Relaxed structures: U3O8

Biaxial strain was applied to U3O8 in the (010) plane. Positive strain is tensile. The atoms and the rest of the lattice relaxed, so that the only stress is the imposed one.

U3O8 (Cmmm), spin-polarized, relaxed in MS1 (VASP):
{"group": "Cmmm", "cell": {"a": 6.979, "b": 11.512, "c": 4.128}, "sites": [["O", "2b", 0, 0.5, 0], ["O", "2d", 0, 0, 0.5], ["O", "4j", 0, 0.3159, 0.5], ["O", "8p", 0.1846, 0.1463, 0], ["U", "2a", 0, 0, 0], ["U", "4i", 0, 0.3192, 0]]}

U3O8 (Cmmm), spin-polarized, relaxed in HSE06 (our DFT code):
{"group": "Cmmm", "cell": {"a": 7.098, "b": 11.368, "c": 4.114}, "sites": [["O", "2b", 0, 0.5, 0], ["O", "2d", 0, 0, 0.5], ["O", "4j", 0, 0.3144, 0.5], ["O", "8p", 0.1807, 0.1424, 0], ["U", "2a", 0, 0, 0], ["U", "4i", 0, 0.3189, 0]]}

U3O8 (Cmmm), +0.75% biaxial strain in the (010) plane, spin-polarized, relaxed in PBEsol (our DFT code):
{"group": "Cmmm", "cell": {"a": 6.986, "b": 11.434, "c": 4.156}, "sites": [["O", "2b", 0, 0.5, 0], ["O", "2d", 0, 0, 0.5], ["O", "4j", 0, 0.3147, 0.5], ["O", "8p", 0.1842, 0.1475, 0], ["U", "2a", 0, 0, 0], ["U", "4i", 0, 0.3174, 0]]}

U3O8 (Cmmm), +0.75% biaxial strain in the (010) plane, spin-polarized, relaxed in r2SCAN (VASP):
{"group": "Cmmm", "cell": {"a": 7.128, "b": 11.425, "c": 4.169}, "sites": [["O", "2b", 0, 0.5, 0], ["O", "2d", 0, 0, 0.5], ["O", "4j", 0, 0.3145, 0.5], ["O", "8p", 0.1814, 0.1435, 0], ["U", "2a", 0, 0, 0], ["U", "4i", 0, 0.3187, 0]]}

U3O8 (Cmmm), +0.75% biaxial strain in the (010) plane, spin-polarized, relaxed in MS1 (VASP):
{"group": "Cmmm", "cell": {"a": 7.032, "b": 11.466, "c": 4.159}, "sites": [["O", "2b", 0, 0.5, 0], ["O", "2d", 0, 0, 0.5], ["O", "4j", 0, 0.3159, 0.5], ["O", "8p", 0.1839, 0.1457, 0], ["U", "2a", 0, 0, 0], ["U", "4i", 0, 0.3189, 0]]}

U3O8 (Cmmm), +0.75% biaxial strain in the (010) plane, spin-polarized, relaxed in HSE06 (our DFT code):
{"group": "Cmmm", "cell": {"a": 7.151, "b": 11.329, "c": 4.144}, "sites": [["O", "2b", 0, 0.5, 0], ["O", "2d", 0, 0, 0.5], ["O", "4j", 0, 0.3146, 0.5], ["O", "8p", 0.1803, 0.1424, 0], ["U", "2a", 0, 0, 0], ["U", "4i", 0, 0.3186, 0]]}

U3O8 (Cmmm), +1.5% biaxial strain in the (010) plane, spin-polarized, relaxed in PBEsol (our DFT code):
{"group": "Cmmm", "cell": {"a": 7.038, "b": 11.39, "c": 4.187}, "sites": [["O", "2b", 0, 0.5, 0], ["O", "2d", 0, 0, 0.5], ["O", "4j", 0, 0.3146, 0.5], ["O", "8p", 0.1838, 0.1472, 0], ["U", "2a", 0, 0, 0], ["U", "4i", 0, 0.317, 0]]}

U3O8 (Cmmm), +1.5% biaxial strain in the (010) plane, spin-polarized, relaxed in r2SCAN (VASP):
{"group": "Cmmm", "cell": {"a": 7.181, "b": 11.388, "c": 4.2}, "sites": [["O", "2b", 0, 0.5, 0], ["O", "2d", 0, 0, 0.5], ["O", "4j", 0, 0.3146, 0.5], ["O", "8p", 0.181, 0.1433, 0], ["U", "2a", 0, 0, 0], ["U", "4i", 0, 0.3184, 0]]}

U3O8 (Cmmm), +1.5% biaxial strain in the (010) plane, spin-polarized, relaxed in MS1 (VASP):
{"group": "Cmmm", "cell": {"a": 7.084, "b": 11.419, "c": 4.189}, "sites": [["O", "2b", 0, 0.5, 0], ["O", "2d", 0, 0, 0.5], ["O", "4j", 0, 0.3158, 0.5], ["O", "8p", 0.1828, 0.1448, 0], ["U", "2a", 0, 0, 0], ["U", "4i", 0, 0.3187, 0]]}

U3O8 (Cmmm), +1.5% biaxial strain in the (010) plane, spin-polarized, relaxed in HSE06 (our DFT code):
{"group": "Cmmm", "cell": {"a": 7.204, "b": 11.292, "c": 4.175}, "sites": [["O", "2b", 0, 0.5, 0], ["O", "2d", 0, 0, 0.5], ["O", "4j", 0, 0.3147, 0.5], ["O", "8p", 0.1798, 0.1424, 0], ["U", "2a", 0, 0, 0], ["U", "4i", 0, 0.3182, 0]]}

U3O8 (Cmmm), +2.25% biaxial strain in the (010) plane, spin-polarized, relaxed in PBEsol (our DFT code):
{"group": "Cmmm", "cell": {"a": 7.09, "b": 11.347, "c": 4.218}, "sites": [["O", "2b", 0, 0.5, 0], ["O", "2d", 0, 0, 0.5], ["O", "4j", 0, 0.3145, 0.5], ["O", "8p", 0.1832, 0.1469, 0], ["U", "2a", 0, 0, 0], ["U", "4i", 0, 0.3166, 0]]}

U3O8 (Cmmm), +2.25% biaxial strain in the (010) plane, spin-polarized, relaxed in r2SCAN (VASP):
{"group": "Cmmm", "cell": {"a": 7.234, "b": 11.342, "c": 4.231}, "sites": [["O", "2b", 0, 0.5, 0], ["O", "2d", 0, 0, 0.5], ["O", "4j", 0, 0.3138, 0.5], ["O", "8p", 0.1826, 0.1485, 0], ["U", "2a", 0, 0, 0], ["U", "4i", 0, 0.3154, 0]]}

U3O8 (Cmmm), +2.25% biaxial strain in the (010) plane, spin-polarized, relaxed in MS1 (VASP):
{"group": "Cmmm", "cell": {"a": 7.136, "b": 11.379, "c": 4.22}, "sites": [["O", "2b", 0, 0.5, 0], ["O", "2d", 0, 0, 0.5], ["O", "4j", 0, 0.3157, 0.5], ["O", "8p", 0.1818, 0.144, 0], ["U", "2a", 0, 0, 0], ["U", "4i", 0, 0.3185, 0]]}

U3O8 (Cmmm), +2.25% biaxial strain in the (010) plane, spin-polarized, relaxed in HSE06 (our DFT code):
{"group": "Cmmm", "cell": {"a": 7.257, "b": 11.257, "c": 4.206}, "sites": [["O", "2b", 0, 0.5, 0], ["O", "2d", 0, 0, 0.5], ["O", "4j", 0, 0.3148, 0.5], ["O", "8p", 0.1791, 0.1425, 0], ["U", "2a", 0, 0, 0], ["U", "4i", 0, 0.3178, 0]]}

U3O8 (Cmmm), +2.25% biaxial strain in the (010) plane, other dimensions held, spin-polarized, relaxed in PBEsol (our DFT code):
{"group": "Cmmm", "cell": {"a": 7.09, "b": 11.483, "c": 4.218}, "sites": [["O", "2b", 0, 0.5, 0], ["O", "2d", 0, 0, 0.5], ["O", "4j", 0, 0.3152, 0.5], ["O", "8p", 0.1833, 0.1469, 0], ["U", "2a", 0, 0, 0], ["U", "4i", 0, 0.3175, 0]]}

U3O8 (Cmmm), +2.25% biaxial strain in the (010) plane, other dimensions held, spin-polarized, relaxed in r2SCAN (VASP):
{"group": "Cmmm", "cell": {"a": 7.234, "b": 11.464, "c": 4.231}, "sites": [["O", "2b", 0, 0.5, 0], ["O", "2d", 0, 0, 0.5], ["O", "4j", 0, 0.3153, 0.5], ["O", "8p", 0.1804, 0.1431, 0], ["U", "2a", 0, 0, 0], ["U", "4i", 0, 0.3188, 0]]}

U3O8 (Cmmm), +2.25% biaxial strain in the (010) plane, other dimensions held, spin-polarized, relaxed in MS1 (VASP):
{"group": "Cmmm", "cell": {"a": 7.136, "b": 11.511, "c": 4.22}, "sites": [["O", "2b", 0, 0.5, 0], ["O", "2d", 0, 0, 0.5], ["O", "4j", 0, 0.3165, 0.5], ["O", "8p", 0.1818, 0.1437, 0], ["U", "2a", 0, 0, 0], ["U", "4i", 0, 0.3195, 0]]}

U3O8 (Cmmm), +2.25% biaxial strain in the (010) plane, other dimensions held, spin-polarized, relaxed in HSE06 (our DFT code):
{"group": "Cmmm", "cell": {"a": 7.257, "b": 11.369, "c": 4.206}, "sites": [["O", "2b", 0, 0.5, 0], ["O", "2d", 0, 0, 0.5], ["O", "4j", 0, 0.3154, 0.5], ["O", "8p", 0.1791, 0.1422, 0], ["U", "2a", 0, 0, 0], ["U", "4i", 0, 0.3186, 0]]}
